Crystal record: KMnSO4 (Pnma)

The starting structure is that of CsLiSO4 (Pnma), with Li replaced by Mn, and Cs replaced by K.

Method
VASP relaxed the atoms and the lattice in PBE+U, with PBE PAW potentials (O, S, K_sv, Mn_pv), a 520 eV cutoff, Gaussian smearing of 0.05 eV, U = 3.9 eV on Mn d and 2×5×3 k-points along the computed cell's own vectors. r2SCAN was run once at that geometry, with no U, from the same starting spins. The spins are collinear and spin–orbit coupling is left out, so no moment has an orbital part. An atom's moment is the part within a sphere round it, so the atoms' moments needn't add up to the cell's. In a test, such moments on V to Ni lay typically 0.2 to 0.4 μB from measured ordered moments. In a test, a search of spin orders like the one below ended with antiparallel spins for three in four known antiferromagnets, and with parallel ones for seven in eight ferromagnets.

Computing times, on virtual CPUs of a shared Intel Xeon server
Method | k-points | Work | Runs | Total CPU time
PBE+U (VASP) | 2×5×3 | 1 cell of 28 atoms, relaxed | 10 | 4.7 h
r2SCAN (VASP) | 2×5×3 | 1 cell of 28 atoms, fixed geometry | 1 | 56 min
A total includes any relaxation, mostly from another method's geometry, and further runs for band edges, spin states, other properties or references, whose cells and meshes can differ.

A machine-learned potential finds that the relaxed structure, once disturbed, distorts and gains about 46 meV per atom or more. The atoms moved far, or the cell changed much in shape, as it relaxed. So its bonds may not be those of the starting structure. The PBE+U formation energy is against the pure elements, each relaxed by the same method but with no U on Mn. It includes the fitted corrections of Wang et al. (2021) that the Materials Project uses: −0.687 eV for each O and −1.668 eV for each Mn. In a test on known compounds, such values lay typically 0.05 eV per atom from measured enthalpies, and over 0.18 in one case of ten. It doesn't show whether the crystal is stable against other compounds.

Structure
The crystal is orthorhombic (Pnma). Its 28-atom cell in fractional coordinates:
a, b, c = 10.17, 5.04, 9.335 Å; α, β, γ = 90°, 90°, 90°
O 0.1238 0.25 0.2704
O 0.8762 0.75 0.7296
O 0.6238 0.25 0.2296
O 0.3762 0.75 0.7704
O 0.1367 0.75 0.7839
O 0.8633 0.25 0.2161
O 0.6367 0.75 0.7161
O 0.3633 0.25 0.2839
O 0.2699 0.9895 0.9635
O 0.7301 0.4895 0.0365
O 0.7699 0.5105 0.5365
O 0.2301 0.0105 0.4635
O 0.7301 0.0105 0.0365
O 0.2699 0.5105 0.9635
O 0.2301 0.4895 0.4635
O 0.7699 0.9895 0.5365
S 0.2418 0.25 0.369
S 0.7582 0.75 0.631
S 0.7418 0.25 0.131
S 0.2582 0.75 0.869
K 0.4788 0.75 0.1626
K 0.5212 0.25 0.8374
K 0.9788 0.75 0.3374
K 0.0212 0.25 0.6626
Mn 0.1055 0.25 0.0382
Mn 0.8945 0.75 0.9618
Mn 0.6055 0.25 0.4618
Mn 0.3945 0.75 0.5382

Spin moments in μB, in the same order of atoms:
PBE+U: 0.01 −0.01 0.01 −0.01 −0.01 0.01 −0.01 0.01 0.01 −0.01 0.01 −0.01 −0.01 0.01 −0.01 0.01 0.00 0.00 0.00 0.00 −0.01 0.01 −0.01 0.01 4.72 −4.72 4.72 −4.72
r2SCAN: 0.02 −0.02 0.02 −0.02 −0.01 0.01 −0.01 0.01 0.02 −0.02 0.02 −0.02 −0.02 0.02 −0.02 0.02 0.00 0.00 0.00 0.00 −0.01 0.01 −0.01 0.01 4.66 −4.66 4.66 −4.66

Results
Net spin moment of the 28-atom cell: PBE+U gives 0.00 μB, r2SCAN gives 0.00 μB
Formation energy: PBE+U gives −1.830 eV/atom
Volume: PBE+U gives 17.09 Å³ per atom

In PBE+U the state given has antiparallel spins that cancel, and a gap at the computed k-points. Its spins started with sizes of 5 μB on Mn. The crystal was first relaxed from a start with parallel spins, and two other patterns of signs were then tried at that geometry. The lower lay 131 meV per atom of Mn below the first state, so it was relaxed in its turn and is the one given. The first had parallel spins, with a net moment of 20.00 μB for this cell. An order that wasn't tried may lie lower. The relaxation kept the symmetry of the atoms and their starting spins. Any distortions of under 0.02 Å were then averaged out.